Relaxed structures: C12H7NO3

Hydrostatic pressure was applied to C12H7NO3. The atoms and the lattice relaxed at each pressure.

C12H7NO3 (P-1), relaxed in HSE06+D3 (VASP):
{"group": "P-1", "cell": {"a": 6.823, "b": 7.121, "c": 10.461, "alpha": 75.21, "beta": 85.21, "gamma": 69.2}, "sites": [["C", "2i", 0.0076, 0.6867, 0.3144], ["C", "2i", 0.0116, 0.1935, 0.2675], ["C", "2i", 0.0239, 0.708, 0.1795], ["C", "2i", 0.0632, 0.2323, 0.0349], ["C", "2i", 0.1451, 0.1904, 0.1607], ["C", "2i", 0.1474, 0.2423, 0.9033], ["C", "2i", 0.1528, 0.7218, 0.9801], ["C", "2i", 0.1917, 0.2843, 0.6334], ["C", "2i", 0.2015, 0.76, 0.7526], ["C", "2i", 0.2904, 0.7149, 0.8764], ["C", "2i", 0.3456, 0.2156, 0.8483], ["C", "2i", 0.3656, 0.237, 0.7131], ["H", "2i", 0.0703, 0.1585, 0.3666], ["H", "2i", 0.1425, 0.6504, 0.3755], ["H", "2i", 0.215, 0.298, 0.5282], ["H", "2i", 0.31, 0.1553, 0.1767], ["H", "2i", 0.4569, 0.6752, 0.8883], ["H", "2i", 0.4809, 0.1807, 0.9089], ["H", "2i", 0.4828, 0.7825, 0.3331], ["N", "2i", 0.3384, 0.7592, 0.6392], ["O", "2i", 0.2066, 0.6848, 0.1093], ["O", "2i", 0.2611, 0.7972, 0.5298], ["O", "2i", 0.4747, 0.2789, 0.3422]]}

C12H7NO3 (P-1), relaxed in rVV10 (our DFT code):
{"group": "P-1", "cell": {"a": 6.773, "b": 6.923, "c": 10.455, "alpha": 75.15, "beta": 85.81, "gamma": 69.39}, "sites": [["C", "2i", 0.0102, 0.6839, 0.317], ["C", "2i", 0.0139, 0.1919, 0.2699], ["C", "2i", 0.026, 0.706, 0.1813], ["C", "2i", 0.064, 0.2317, 0.0353], ["C", "2i", 0.1481, 0.2423, 0.9035], ["C", "2i", 0.1482, 0.1887, 0.1625], ["C", "2i", 0.1554, 0.7208, 0.9801], ["C", "2i", 0.1919, 0.2859, 0.6312], ["C", "2i", 0.2027, 0.7603, 0.7508], ["C", "2i", 0.294, 0.7138, 0.8761], ["C", "2i", 0.3489, 0.2144, 0.8489], ["C", "2i", 0.3687, 0.2367, 0.7126], ["H", "2i", 0.0746, 0.155, 0.3699], ["H", "2i", 0.1472, 0.6463, 0.3792], ["H", "2i", 0.2153, 0.2999, 0.5254], ["H", "2i", 0.3155, 0.1524, 0.1792], ["H", "2i", 0.4629, 0.6724, 0.8885], ["H", "2i", 0.4781, 0.7839, 0.3333], ["H", "2i", 0.4863, 0.1779, 0.9109], ["N", "2i", 0.3408, 0.7599, 0.6366], ["O", "2i", 0.2126, 0.6816, 0.1113], ["O", "2i", 0.2607, 0.8, 0.5247], ["O", "2i", 0.4675, 0.2797, 0.3443]]}

C12H7NO3 (P-1), relaxed in r2SCAN+D3(BJ) (our DFT code):
{"group": "P-1", "cell": {"a": 6.79, "b": 6.923, "c": 10.455, "alpha": 75.12, "beta": 85.7, "gamma": 69.24}, "sites": [["C", "2i", 0.0088, 0.6855, 0.3152], ["C", "2i", 0.0128, 0.1932, 0.2678], ["C", "2i", 0.0244, 0.7072, 0.1803], ["C", "2i", 0.0642, 0.2317, 0.0349], ["C", "2i", 0.1469, 0.1896, 0.1614], ["C", "2i", 0.1482, 0.2419, 0.9038], ["C", "2i", 0.1534, 0.7213, 0.9809], ["C", "2i", 0.1916, 0.2849, 0.6332], ["C", "2i", 0.2016, 0.7597, 0.7533], ["C", "2i", 0.2916, 0.7142, 0.8778], ["C", "2i", 0.3475, 0.2141, 0.8494], ["C", "2i", 0.367, 0.2362, 0.7139], ["H", "2i", 0.0717, 0.1577, 0.3673], ["H", "2i", 0.1446, 0.6487, 0.3767], ["H", "2i", 0.2146, 0.2989, 0.5281], ["H", "2i", 0.3126, 0.154, 0.1781], ["H", "2i", 0.4589, 0.6739, 0.8902], ["H", "2i", 0.4809, 0.7842, 0.3317], ["H", "2i", 0.4836, 0.1779, 0.9108], ["N", "2i", 0.3393, 0.7587, 0.64], ["O", "2i", 0.2084, 0.6834, 0.1108], ["O", "2i", 0.2609, 0.7988, 0.5299], ["O", "2i", 0.4725, 0.2813, 0.3406]]}

C12H7NO3 (P-1), at 1 GPa, relaxed in HSE06+D3 (VASP):
{"group": "P-1", "cell": {"a": 6.701, "b": 6.839, "c": 10.316, "alpha": 75.66, "beta": 85.94, "gamma": 69.6}, "sites": [["C", "2i", 0.006, 0.6853, 0.3192], ["C", "2i", 0.0124, 0.1923, 0.2697], ["C", "2i", 0.0232, 0.7066, 0.183], ["C", "2i", 0.0648, 0.2317, 0.0347], ["C", "2i", 0.1479, 0.189, 0.1626], ["C", "2i", 0.1505, 0.2421, 0.9023], ["C", "2i", 0.1544, 0.7207, 0.982], ["C", "2i", 0.1966, 0.2846, 0.6296], ["C", "2i", 0.2039, 0.7599, 0.7523], ["C", "2i", 0.2942, 0.7135, 0.8781], ["C", "2i", 0.3519, 0.2144, 0.8483], ["C", "2i", 0.3728, 0.2364, 0.7117], ["H", "2i", 0.0719, 0.1561, 0.3704], ["H", "2i", 0.1426, 0.6488, 0.382], ["H", "2i", 0.221, 0.2978, 0.5234], ["H", "2i", 0.3152, 0.1531, 0.18], ["H", "2i", 0.4633, 0.6724, 0.891], ["H", "2i", 0.4732, 0.7838, 0.3339], ["H", "2i", 0.489, 0.1784, 0.9109], ["N", "2i", 0.3426, 0.7591, 0.6386], ["O", "2i", 0.2088, 0.6825, 0.1133], ["O", "2i", 0.2633, 0.8016, 0.5271], ["O", "2i", 0.4672, 0.283, 0.3414]]}

C12H7NO3 (P-1), at 1 GPa, relaxed in rVV10 (our DFT code):
{"group": "P-1", "cell": {"a": 6.671, "b": 6.703, "c": 10.341, "alpha": 75.44, "beta": 86.42, "gamma": 69.82}, "sites": [["C", "2i", 0.0089, 0.6824, 0.3212], ["C", "2i", 0.0145, 0.191, 0.2711], ["C", "2i", 0.0254, 0.7046, 0.1844], ["C", "2i", 0.0652, 0.2311, 0.0348], ["C", "2i", 0.1505, 0.1874, 0.1636], ["C", "2i", 0.1505, 0.2419, 0.9025], ["C", "2i", 0.1571, 0.7198, 0.9821], ["C", "2i", 0.196, 0.2864, 0.6279], ["C", "2i", 0.2049, 0.7602, 0.7511], ["C", "2i", 0.2975, 0.7123, 0.8781], ["C", "2i", 0.3541, 0.213, 0.8489], ["C", "2i", 0.3747, 0.2361, 0.7114], ["H", "2i", 0.0758, 0.1534, 0.3724], ["H", "2i", 0.1473, 0.6444, 0.3849], ["H", "2i", 0.2205, 0.2997, 0.5215], ["H", "2i", 0.3196, 0.1507, 0.1814], ["H", "2i", 0.4686, 0.6695, 0.8914], ["H", "2i", 0.47, 0.7851, 0.3339], ["H", "2i", 0.4929, 0.1751, 0.9125], ["N", "2i", 0.3442, 0.76, 0.6367], ["O", "2i", 0.2146, 0.6792, 0.1151], ["O", "2i", 0.2624, 0.8031, 0.5232], ["O", "2i", 0.4614, 0.2819, 0.3432]]}

C12H7NO3 (P-1), at 1 GPa, relaxed in r2SCAN+D3(BJ) (our DFT code):
{"group": "P-1", "cell": {"a": 6.666, "b": 6.673, "c": 10.306, "alpha": 75.86, "beta": 86.45, "gamma": 69.85}, "sites": [["C", "2i", 0.0056, 0.6844, 0.3217], ["C", "2i", 0.0141, 0.1925, 0.2681], ["C", "2i", 0.0226, 0.7058, 0.1854], ["C", "2i", 0.0664, 0.2314, 0.033], ["C", "2i", 0.1502, 0.1886, 0.1614], ["C", "2i", 0.1522, 0.2414, 0.9012], ["C", "2i", 0.1546, 0.7196, 0.9846], ["C", "2i", 0.1985, 0.2842, 0.628], ["C", "2i", 0.2037, 0.7589, 0.7547], ["C", "2i", 0.2951, 0.7116, 0.8812], ["C", "2i", 0.355, 0.212, 0.8481], ["C", "2i", 0.3759, 0.2342, 0.7112], ["H", "2i", 0.0737, 0.156, 0.3692], ["H", "2i", 0.1429, 0.6472, 0.3851], ["H", "2i", 0.2231, 0.297, 0.522], ["H", "2i", 0.3182, 0.1525, 0.1793], ["H", "2i", 0.4651, 0.6694, 0.8946], ["H", "2i", 0.4693, 0.7875, 0.3335], ["H", "2i", 0.4927, 0.1741, 0.9116], ["N", "2i", 0.3429, 0.7583, 0.6411], ["O", "2i", 0.2098, 0.6806, 0.1165], ["O", "2i", 0.2623, 0.8042, 0.5289], ["O", "2i", 0.4653, 0.2868, 0.3382]]}

C12H7NO3 (P-1), at 2 GPa, relaxed in HSE06+D3 (VASP):
{"group": "P-1", "cell": {"a": 6.616, "b": 6.642, "c": 10.219, "alpha": 75.85, "beta": 86.45, "gamma": 70.13}, "sites": [["C", "2i", 0.0042, 0.6851, 0.3225], ["C", "2i", 0.0132, 0.1921, 0.2711], ["C", "2i", 0.0222, 0.7062, 0.1853], ["C", "2i", 0.0661, 0.2314, 0.0346], ["C", "2i", 0.15, 0.1886, 0.1638], ["C", "2i", 0.1529, 0.2415, 0.9017], ["C", "2i", 0.1553, 0.7201, 0.9834], ["C", "2i", 0.2006, 0.2842, 0.6271], ["C", "2i", 0.2051, 0.7595, 0.7521], ["C", "2i", 0.2967, 0.7121, 0.8794], ["C", "2i", 0.3564, 0.2129, 0.8486], ["C", "2i", 0.3782, 0.2352, 0.711], ["H", "2i", 0.073, 0.1557, 0.373], ["H", "2i", 0.1417, 0.6488, 0.3867], ["H", "2i", 0.2261, 0.2966, 0.5204], ["H", "2i", 0.3188, 0.1528, 0.1819], ["H", "2i", 0.4661, 0.7855, 0.3338], ["H", "2i", 0.4675, 0.6699, 0.8931], ["H", "2i", 0.4945, 0.1758, 0.9127], ["N", "2i", 0.3446, 0.7592, 0.638], ["O", "2i", 0.2099, 0.6813, 0.1161], ["O", "2i", 0.2634, 0.8078, 0.525], ["O", "2i", 0.4625, 0.2881, 0.3411]]}

C12H7NO3 (P-1), at 2 GPa, relaxed in rVV10 (our DFT code):
{"group": "P-1", "cell": {"a": 6.54, "b": 6.602, "c": 10.242, "alpha": 86.95, "beta": 75.98, "gamma": 70.25}, "sites": [["C", "2i", 0.1867, 0.1515, 0.164], ["C", "2i", 0.1905, 0.0143, 0.2716], ["C", "2i", 0.2114, 0.3581, 0.8489], ["C", "2i", 0.2311, 0.0658, 0.0339], ["C", "2i", 0.2345, 0.3799, 0.7105], ["C", "2i", 0.2404, 0.7932, 0.248], ["C", "2i", 0.2414, 0.1524, 0.9012], ["C", "2i", 0.2812, 0.8418, 0.0155], ["C", "2i", 0.2855, 0.2005, 0.6251], ["C", "2i", 0.2894, 0.6999, 0.1196], ["C", "2i", 0.2961, 0.9755, 0.8125], ["C", "2i", 0.3179, 0.9934, 0.6748], ["H", "2i", 0.1498, 0.3219, 0.1826], ["H", "2i", 0.1522, 0.0759, 0.374], ["H", "2i", 0.1722, 0.4974, 0.9142], ["H", "2i", 0.2124, 0.5368, 0.666], ["H", "2i", 0.2975, 0.2264, 0.5182], ["H", "2i", 0.3333, 0.5274, 0.1056], ["H", "2i", 0.3558, 0.8544, 0.6097], ["N", "2i", 0.2402, 0.6531, 0.3626], ["O", "2i", 0.1908, 0.7365, 0.4776], ["O", "2i", 0.2876, 0.4563, 0.3413], ["O", "2i", 0.3224, 0.7845, 0.8812]]}

C12H7NO3 (P-1), at 2 GPa, relaxed in r2SCAN+D3(BJ) (our DFT code):
{"group": "P-1", "cell": {"a": 6.512, "b": 6.578, "c": 10.22, "alpha": 86.86, "beta": 76.04, "gamma": 70.31}, "sites": [["C", "2i", 0.1879, 0.1521, 0.1625], ["C", "2i", 0.192, 0.0147, 0.2696], ["C", "2i", 0.2106, 0.3589, 0.8483], ["C", "2i", 0.2312, 0.0671, 0.033], ["C", "2i", 0.2336, 0.3803, 0.7105], ["C", "2i", 0.2409, 0.1539, 0.9007], ["C", "2i", 0.2415, 0.7946, 0.2458], ["C", "2i", 0.281, 0.8437, 0.0145], ["C", "2i", 0.2843, 0.2012, 0.6259], ["C", "2i", 0.2899, 0.7017, 0.1181], ["C", "2i", 0.295, 0.9773, 0.8128], ["C", "2i", 0.3164, 0.9948, 0.6757], ["H", "2i", 0.1515, 0.3218, 0.1809], ["H", "2i", 0.1552, 0.075, 0.3716], ["H", "2i", 0.1717, 0.4978, 0.9131], ["H", "2i", 0.2116, 0.5369, 0.6662], ["H", "2i", 0.2964, 0.2266, 0.5194], ["H", "2i", 0.3334, 0.5298, 0.1043], ["H", "2i", 0.3536, 0.8563, 0.6113], ["N", "2i", 0.2409, 0.6548, 0.3598], ["O", "2i", 0.1901, 0.7373, 0.4731], ["O", "2i", 0.2904, 0.4602, 0.3385], ["O", "2i", 0.3209, 0.7882, 0.8814]]}

C12H7NO3 (P-1), at 3 GPa, relaxed in HSE06+D3 (VASP):
{"group": "P-1", "cell": {"a": 6.498, "b": 6.557, "c": 10.141, "alpha": 86.82, "beta": 76.06, "gamma": 70.35}, "sites": [["C", "2i", 0.1875, 0.1509, 0.1647], ["C", "2i", 0.1916, 0.0129, 0.2722], ["C", "2i", 0.212, 0.3596, 0.8491], ["C", "2i", 0.2309, 0.0664, 0.0346], ["C", "2i", 0.2349, 0.3823, 0.7107], ["C", "2i", 0.2406, 0.7931, 0.248], ["C", "2i", 0.2411, 0.1542, 0.9012], ["C", "2i", 0.2803, 0.8435, 0.0154], ["C", "2i", 0.2848, 0.2039, 0.6252], ["C", "2i", 0.2885, 0.7011, 0.1197], ["C", "2i", 0.2946, 0.9783, 0.8128], ["C", "2i", 0.3159, 0.9971, 0.6748], ["H", "2i", 0.1514, 0.3208, 0.1836], ["H", "2i", 0.1547, 0.073, 0.3749], ["H", "2i", 0.1738, 0.4984, 0.9144], ["H", "2i", 0.2141, 0.5392, 0.6662], ["H", "2i", 0.2971, 0.2303, 0.518], ["H", "2i", 0.3315, 0.529, 0.1053], ["H", "2i", 0.3527, 0.859, 0.6095], ["N", "2i", 0.2406, 0.6531, 0.3621], ["O", "2i", 0.1907, 0.7351, 0.4762], ["O", "2i", 0.2893, 0.4585, 0.3406], ["O", "2i", 0.3203, 0.7889, 0.8815]]}

C12H7NO3 (P-1), at 3 GPa, relaxed in rVV10 (our DFT code):
{"group": "P-1", "cell": {"a": 6.42, "b": 6.547, "c": 10.173, "alpha": 87.26, "beta": 76.23, "gamma": 70.59}, "sites": [["C", "2i", 0.1866, 0.1528, 0.1644], ["C", "2i", 0.191, 0.0146, 0.2722], ["C", "2i", 0.2101, 0.3611, 0.8487], ["C", "2i", 0.2306, 0.0666, 0.0335], ["C", "2i", 0.2336, 0.3835, 0.7097], ["C", "2i", 0.2408, 0.1541, 0.9005], ["C", "2i", 0.2412, 0.7923, 0.2479], ["C", "2i", 0.2818, 0.8413, 0.0143], ["C", "2i", 0.2851, 0.2033, 0.6232], ["C", "2i", 0.2904, 0.6984, 0.1186], ["C", "2i", 0.2962, 0.9764, 0.8107], ["C", "2i", 0.3179, 0.9948, 0.6724], ["H", "2i", 0.1499, 0.3241, 0.1835], ["H", "2i", 0.153, 0.0762, 0.3754], ["H", "2i", 0.1702, 0.501, 0.915], ["H", "2i", 0.2114, 0.5416, 0.6655], ["H", "2i", 0.2967, 0.2298, 0.5158], ["H", "2i", 0.335, 0.5248, 0.1041], ["H", "2i", 0.3558, 0.8551, 0.6066], ["N", "2i", 0.2409, 0.6517, 0.3626], ["O", "2i", 0.1872, 0.7361, 0.4786], ["O", "2i", 0.292, 0.4531, 0.3408], ["O", "2i", 0.3231, 0.784, 0.8792]]}

C12H7NO3 (P-1), at 3 GPa, relaxed in r2SCAN+D3(BJ) (our DFT code):
{"group": "P-1", "cell": {"a": 6.393, "b": 6.522, "c": 10.149, "alpha": 87.14, "beta": 76.15, "gamma": 70.36}, "sites": [["C", "2i", 0.1872, 0.1528, 0.1634], ["C", "2i", 0.1917, 0.0142, 0.2707], ["C", "2i", 0.2098, 0.362, 0.8487], ["C", "2i", 0.2306, 0.0674, 0.0331], ["C", "2i", 0.2335, 0.3844, 0.7102], ["C", "2i", 0.2407, 0.1553, 0.9004], ["C", "2i", 0.2414, 0.7926, 0.2459], ["C", "2i", 0.2815, 0.8424, 0.0134], ["C", "2i", 0.2845, 0.2046, 0.6242], ["C", "2i", 0.2902, 0.6991, 0.1173], ["C", "2i", 0.2954, 0.9778, 0.8111], ["C", "2i", 0.3169, 0.9964, 0.6733], ["H", "2i", 0.1509, 0.3236, 0.1825], ["H", "2i", 0.1548, 0.0748, 0.3735], ["H", "2i", 0.17, 0.5015, 0.9147], ["H", "2i", 0.2116, 0.5423, 0.6663], ["H", "2i", 0.2963, 0.2311, 0.5172], ["H", "2i", 0.3341, 0.526, 0.1028], ["H", "2i", 0.3541, 0.8572, 0.6079], ["N", "2i", 0.2415, 0.652, 0.36], ["O", "2i", 0.1891, 0.7352, 0.4744], ["O", "2i", 0.2915, 0.4559, 0.3382], ["O", "2i", 0.3219, 0.787, 0.8792]]}
